Orthorhombic Zr2NbCN2 from first principles

The starting structure is that of ZrN (Fm-3m), with 1/3 of the Zr replaced by Nb and 1/3 of the N replaced by C in one ordered arrangement.

We optimised the atoms and lattice with plane-wave r2SCAN in VASP, keeping the symmetry. For comparison we relaxed it with PBEsol (Quantum ESPRESSO) and the machine-learned potential SevenNet-l3i5.

Computing times, on virtual CPUs of a shared Intel Xeon server
Method | k-points | One run
r2SCAN (VASP) | 12×12×12 | not given
r2SCAN (GPAW) | 12×12×12 | 17 min on 8 CPUs
PBEsol (Quantum ESPRESSO) | 12×12×12 | not given
r2SCAN+rVV10 (VASP) | 12×12×12 | not given
SevenNet-l3i5 | n/a | under 1 s on 1 CPU
One run is the wall time to compute the 6-atom cell from scratch, at fixed geometry with those k-points, plus any analysis of its bands, orbitals and charges, which differs between methods.

The formation energy's elemental references include diamond-cubic C. The density of states is a broadened average over interpolated bands, and can be 20% or more from the value at the Fermi level itself.

The crystal is orthorhombic (Imm2). Its primitive cell in JSON:
{"lattice_angstrom": [[-3.231, 0.0, 0.0], [0.0, 4.5603, 0.0], [1.6155, -2.2801, -4.8483]], "species": ["C", "N", "N", "Zr", "Zr", "Nb"], "fractional": [[0.6695, 0.6695, 0.3391], [0.0002, 0.0002, 0.0004], [0.3326, 0.3326, 0.6652], [0.0043, 0.5043, 0.0086], [0.6695, 0.1695, 0.339], [0.3239, 0.8239, 0.6477]]}

Property | Method and value
Formation energy (eV/atom) | r2SCAN gives −1.501, PBEsol gives −1.455, SevenNet-l3i5 gives −1.270
Volume per atom (Å³) | r2SCAN gives 11.91, PBEsol gives 11.60, SevenNet-l3i5 gives 12.12
Bulk modulus (GPa) | SevenNet-l3i5 gives 238
Density of states at E_F (states/eV per atom) | r2SCAN gives 0.31, PBEsol gives 0.33

It has no band gap in r2SCAN, and the states at the Fermi level are mainly Nb d and Zr d.

At 0 K, SevenNet-l3i5 finds no imaginary vibration in a supercell of 24 atoms.